Zn2Sn2S3Se (Cm)

This crystal was built from Pb4S3Se (C2/m; itself made from PbS by substitution) by replacing 50% of the Pb by Sn in an ordered pattern, then replacing Pb by Zn.

PBEsol: plane-wave DFT (our DFT code), gave the structure
HSE06: hybrid DFT (VASP), at the PBEsol geometry
SevenNet-l3i5: machine-learned potential, relaxed for itself
r2SCAN: meta-GGA DFT (our DFT code), relaxed for itself

Computing times, on virtual CPUs of a shared AMD EPYC server
Method | k-points | One run
PBEsol (our DFT code) | 6×6×4 | 57 s on 1 CPU
r2SCAN (our DFT code) | 6×6×4 | 54 s on 1 CPU
B1WC (VASP) | 4×4×2 | not given
HSE06 (VASP) | 4×4×2 | not given
SevenNet-l3i5 | n/a | under 1 s on 1 CPU
One run is the wall time to compute the 8-atom cell from scratch, at fixed geometry with those k-points, plus any analysis of its bands, orbitals and charges, which differs between methods.

An atom moved by 1.5 Å as the cell relaxed, so its bonds may not be those that it was built with. The cell's proportions changed by 72% as it relaxed. The formation energy's elemental references include the S8 molecule.

The crystal is monoclinic, Cm (No. 8), with a = 16.100 Å, b = 3.838 Å, c = 6.593 Å, β = 104.5°. Its sites are S 2a (0.1807, 0, 0.701), 2a (0.7879, 0, 0.190), 2a (0.4805, 0, 0.347); Se 2a (0.9708, 0, 0.829); Sn 2a (0.1761, 0, 0.097), 2a (0.3684, 0, 0.594); Zn 2a (0.9288, 0, 0.152), 2a (0.6068, 0, 0.589).

At 0 K, PBEsol finds no imaginary vibration at the zone centre.

Property | PBEsol | HSE06 | SevenNet-l3i5 | r2SCAN
Band gap (eV) | 0.86 | 1.49 | n/a | 1.80
Formation energy (eV/atom) | −0.501 | n/a | −0.504 | −0.605
Volume per atom (Å³) | 24.65 | n/a | 27.64 | 27.29
Mean static permittivity | 14.7 | n/a | n/a | 10.5
Bulk modulus (GPa) | 23 | n/a | 15 | 15
Harmonic-mean electron mass (m_e) | 0.627 | n/a | n/a | 0.911
Harmonic-mean hole mass (m_e) | 0.84 | n/a | n/a | 0.85
Mean electronic permittivity | 8.94 | n/a | n/a | 5.97

In PBEsol the gap is indirect; the valence edge is mainly S p and Se p.